Hexagonal VCu4In from first principles

The starting structure is that of MnCu4In (Cmc21), with Mn replaced by V.

Method
VASP relaxed the atoms and the lattice in PBE, with PBE PAW potentials (V_pv, Cu, In_d), a 520 eV cutoff, Gaussian smearing of 0.1 eV and 6×6×3 k-points along the computed cell's own vectors. The spins are collinear and spin–orbit coupling is left out, so no moment has an orbital part. An atom's moment is the part within a sphere round it, so the atoms' moments needn't add up to the cell's. In a test, such moments on V to Ni lay typically 0.2 to 0.4 μB from measured ordered moments. In a test, a search of spin orders like the one below ended with antiparallel spins for three in four known antiferromagnets, and with parallel ones for seven in eight ferromagnets.

Computing times, on virtual CPUs of a shared Intel Xeon server
Method | k-points | Work | Runs | Total CPU time
PBE (VASP) | 6×6×3 | 1 cell of 12 atoms, relaxed | 6 | 3.5 h
A total includes any relaxation, mostly from another method's geometry, and further runs for band edges, spin states, other properties or references, whose cells and meshes can differ.

The PBE formation energy is against the pure elements, each relaxed by the same method, and has no fitted corrections. In a test on known compounds, such values lay typically 0.05 eV per atom from measured enthalpies, and over 0.18 in one case of ten.

Structure
The crystal is hexagonal, P63mc (No. 186), with a = 4.949 Å, c = 8.018 Å. These and the sites are of the conventional cell, and the computed one has 12 atoms.

Element | Site | Position | Spin moment in PBE (μB)
V | 2b | 2/3, 1/3, 0.0643 | 2.27
Cu | 6c | 0.1694, 0.3388, 0.2502 | 0.01
Cu | 2a | 0, 0, 0.0012 | 0.00
In | 2b | 2/3, 1/3, 0.4377 | −0.04

Results
Net spin moment of the 12-atom cell: PBE gives 5.14 μB
Formation energy: PBE gives 0.099 eV/atom
Volume: PBE gives 14.17 Å³ per atom

In PBE the state given has parallel spins, and no gap or one of under 0.1 eV. Its spins started with sizes of 2.5 μB on V. The crystal was first relaxed from a start with parallel spins, and two other patterns of signs were then tried at that geometry. The first state is the one given. The nearest other had antiparallel spins that cancel, and lay 32 meV per atom of V above it. An order that wasn't tried may lie lower. The relaxation kept the symmetry of the atoms and their starting spins. Any distortions of under 0.02 Å were then averaged out. The crystal started in the space group Cmc21 and ended in P63mc.

As the formation energy is positive, the crystal is unstable against its elements in this method.